Relaxed structures: TaNb4N5

One point defect at a time was put into TaNb4N5: N vacancy (site 3 of 3); Ta-on-Nb antisite (site 1 of 2). The perfect cell has 40 atoms. Its lattice was held, and the atoms relaxed.

A neutral N vacancy (site 3 of 3) in TaNb4N5 (P-6m2), 40-atom cell, relaxed in PBEsol (VASP):
{"group": "P-6m2", "cell": {"a": 5.864, "c": 14.298}, "sites": [["N", "2g", 0, 0, 0.0992], ["N", "2g", 0, 0, 0.2997], ["N", "3k", 0.0004, 0.5002, 0.5], ["N", "6n", 0.0002, 0.5001, 0.0997], ["N", "6n", 0.0006, 0.5003, 0.2999], ["Nb", "2i", "2/3", "1/3", 0.1996], ["Nb", "2i", "2/3", "1/3", 0.4005], ["Nb", "6n", 0.1664, 0.3328, 0.2], ["Nb", "6n", 0.1667, 0.3333, 0.3987], ["Ta", "1e", "2/3", "1/3", 0], ["Ta", "3j", 0.1667, 0.3334, 0]]}

A neutral Ta-on-Nb antisite (site 1 of 2) in TaNb4N5 (P-6m2), 40-atom cell, relaxed in PBEsol (VASP):
{"group": "P3m1", "cell": {"a": 5.864, "c": 14.298}, "sites": [["N", "1b", "1/3", "2/3", 0.0996], ["N", "1b", "1/3", "2/3", 0.3002], ["N", "1b", "1/3", "2/3", 0.4999], ["N", "1b", "1/3", "2/3", 0.6999], ["N", "1b", "1/3", "2/3", 0.9004], ["N", "3d", 0.3314, 0.1657, 0.3], ["N", "3d", 0.3315, 0.1658, 0.0999], ["N", "3d", 0.3334, 0.1667, 0.5001], ["N", "3d", 0.3334, 0.1667, 0.6999], ["N", "3d", 0.3334, 0.1667, 0.9003], ["Nb", "1a", 0, 0, 0.4005], ["Nb", "1a", 0, 0, 0.6], ["Nb", "1a", 0, 0, 0.7996], ["Nb", "3d", 0, 0.5, 0.5999], ["Nb", "3d", 0, 0.5, 0.7997], ["Nb", "3d", 0, 0.5, 0.4001], ["Nb", "3d", 0.0008, 0.5004, 0.2003], ["Ta", "1a", 0, 0, 0.2003], ["Ta", "1a", 0, 0, 0.9996], ["Ta", "3d", 0.5, 0, 0]]}
